Relaxed structures: TiNb2CN2

A uniaxial stress strained TiNb2CN2 along [001]. Positive strain is tensile. The atoms and the rest of the lattice relaxed, so that the only stress is the imposed one.

TiNb2CN2 (I4mm), -1.6% uniaxial strain along [001], relaxed in PBE (VASP):
{"group": "I4mm", "cell": {"a": 3.119, "c": 12.954}, "sites": [["C", "2a", 0, 0, 0.6704], ["N", "2a", 0, 0, 0.3347], ["N", "2a", 0, 0, 0.9948], ["Nb", "2a", 0, 0, 0.1674], ["Nb", "2a", 0, 0, 0.5035], ["Ti", "2a", 0, 0, 0.8293]]}

TiNb2CN2 (I4mm), -0.8% uniaxial strain along [001], relaxed in PBE (VASP):
{"group": "I4mm", "cell": {"a": 3.115, "c": 13.059}, "sites": [["C", "2a", 0, 0, 0.6704], ["N", "2a", 0, 0, 0.3348], ["N", "2a", 0, 0, 0.9947], ["Nb", "2a", 0, 0, 0.1673], ["Nb", "2a", 0, 0, 0.5041], ["Ti", "2a", 0, 0, 0.8287]]}

TiNb2CN2 (I4mm), +0.8% uniaxial strain along [001], relaxed in PBE (VASP):
{"group": "I4mm", "cell": {"a": 3.107, "c": 13.269}, "sites": [["C", "2a", 0, 0, 0.6705], ["N", "2a", 0, 0, 0.3349], ["N", "2a", 0, 0, 0.9947], ["Nb", "2a", 0, 0, 0.167], ["Nb", "2a", 0, 0, 0.5056], ["Ti", "2a", 0, 0, 0.8273]]}

TiNb2CN2 (I4mm), +1.6% uniaxial strain along [001], relaxed in PBE (VASP):
{"group": "I4mm", "cell": {"a": 3.103, "c": 13.375}, "sites": [["C", "2a", 0, 0, 0.6706], ["N", "2a", 0, 0, 0.3349], ["N", "2a", 0, 0, 0.9947], ["Nb", "2a", 0, 0, 0.1668], ["Nb", "2a", 0, 0, 0.5065], ["Ti", "2a", 0, 0, 0.8264]]}

TiNb2CN2 (I4mm), +1.6% uniaxial strain along [001], other dimensions held, relaxed in PBE (VASP):
{"group": "I4mm", "cell": {"a": 3.111, "c": 13.375}, "sites": [["C", "2a", 0, 0, 0.6705], ["N", "2a", 0, 0, 0.3349], ["N", "2a", 0, 0, 0.9948], ["Nb", "2a", 0, 0, 0.1668], ["Nb", "2a", 0, 0, 0.5064], ["Ti", "2a", 0, 0, 0.8265]]}
